Relaxed structures from a DFT study of Si (Fd-3m) with Tl on 1.56% of the Si sites (7.7×10²⁰ cm⁻³); periodic array of neutral dopants, at the undoped r2SCAN lattice

They can include metastable forms, forms that only their symmetry keeps from distorting, and reference structures, such as a clean host or a free molecule. Many lattices were held, and may come from another functional.

A doped cell (63 Si and 1 Tl atoms), relaxed in r2SCAN on the undoped crystal's lattice:
64
Lattice="10.8887 0 0 0 10.8887 0 0 0 10.8887" pbc="T T T"
Si 0.656 0.689 0.705
Si 6.15 0.672 0.705
Si 3.394 3.428 0.705
Si 8.845 3.401 0.678
Si 0.683 6.127 0.678
Si 6.123 6.122 0.678
Si 3.412 8.822 0.705
Si 8.85 8.849 0.678
Si 4.76 2.038 2.037
Si 7.484 4.762 2.04
Si 10.21 7.488 2.04
Si 2.045 10.212 2.037
Si 10.192 2.042 2.058
Si 2.042 4.78 2.058
Si 4.764 7.47 2.058
Si 7.502 10.208 2.058
Si 3.403 0.681 3.403
Si 8.847 0.681 3.403
Si 0.683 3.401 3.405
Si 6.123 3.401 3.4
Si 3.403 6.125 3.403
Si 8.847 6.125 3.403
Si 0.683 8.849 3.4
Si 6.123 8.849 3.405
Si 7.502 2.042 4.748
Si 4.764 4.78 4.748
Si 2.042 7.47 4.748
Si 10.192 10.208 4.748
Si 2.045 2.038 4.768
Si 10.21 4.762 4.765
Si 7.484 7.488 4.765
Si 4.76 10.212 4.768
Si 0.656 0.672 6.1
Si 6.15 0.689 6.1
Si 3.412 3.428 6.1
Si 8.85 3.401 6.127
Si 0.683 6.122 6.127
Si 6.123 6.127 6.127
Si 3.394 8.822 6.1
Si 8.845 8.849 6.127
Si 4.865 2.142 7.385
Si 1.941 10.107 7.385
Si 10.212 2.038 7.49
Si 2.045 4.76 7.49
Si 7.502 4.78 7.486
Si 4.76 7.49 7.49
Si 10.192 7.47 7.486
Si 7.482 10.212 7.49
Tl 3.403 0.681 8.847
Si 8.847 0.681 8.847
Si 6.15 3.428 8.838
Si 3.403 6.125 8.847
Si 8.847 6.125 8.847
Si 0.656 8.822 8.838
Si 0.656 3.428 8.856
Si 6.15 8.822 8.856
Si 7.482 2.038 10.205
Si 4.76 4.76 10.205
Si 10.192 4.78 10.208
Si 2.045 7.49 10.205
Si 7.502 7.47 10.208
Si 10.212 10.212 10.205
Si 1.941 2.142 10.309
Si 4.865 10.107 10.309
